La6CdInC2 (P4/mmm)

The starting structure is that of Nd3InC (Pm-3m), with Nd replaced by La and half of the In replaced by Cd in one ordered arrangement.

How was it computed?
The geometry is from PBEsol (VASP, 520 eV cutoff) under symmetry constraints. Single-point runs followed with LAK (VASP). Values from the machine-learned potential MACE-MPA-0 follow a separate relaxation.

Computing times, on virtual CPUs of a shared server
Method | k-points | One run
PBEsol (VASP) | 7×7×3 | 3.4 min on 4 CPUs
LAK (VASP) | 7×7×3 | 6.9 min on 4 CPUs
MACE-MPA-0 | n/a | under 1 s on 1 CPU
One run is the wall time to compute the 10-atom cell from scratch, at fixed geometry with those k-points, plus any analysis of its bands, orbitals and charges, which differs between methods.

A machine-learned potential finds that this structure, once disturbed, distorts and gains at least 5 meV per atom. The density of states is a broadened average over interpolated bands, and can be 20% or more from the value at the Fermi level itself. The formation energy's elemental references include diamond-cubic C. The k-mesh alone can make changes of about 3% in the density of states, so its trend here is hardly resolved.

Where are the atoms?
{"space_group": "P4/mmm (No. 123)", "abc_angstrom": [5.165, 5.165, 10.309], "angles": [90, 90, 90], "sites": [["C", "2h", 0.5, 0.5, 0.2504], ["Cd", "1a", 0, 0, 0], ["In", "1b", 0, 0, 0.5], ["La", "4i", 0, 0.5, 0.2504], ["La", "1c", 0.5, 0.5, 0], ["La", "1d", 0.5, 0.5, 0.5]]}

What is known of its stability?
At 0 K, MACE-MPA-0 finds it unstable, with imaginary vibration at the zone centre (down to 118i cm⁻¹).

What does the calculation predict?
Formation energy (eV/atom): PBEsol gives −0.233, MACE-MPA-0 gives −0.282
Volume per atom (Å³): PBEsol gives 27.50, MACE-MPA-0 gives 27.77
Density of states at E_F (states/eV per atom): PBEsol gives 1.01, LAK gives 0.81

It has no band gap in PBEsol. PBEsol in the program GPAW has no result, as it didn't converge within the allowed steps. PBE+SOC in the program GPAW has no result, as it didn't converge within the allowed steps.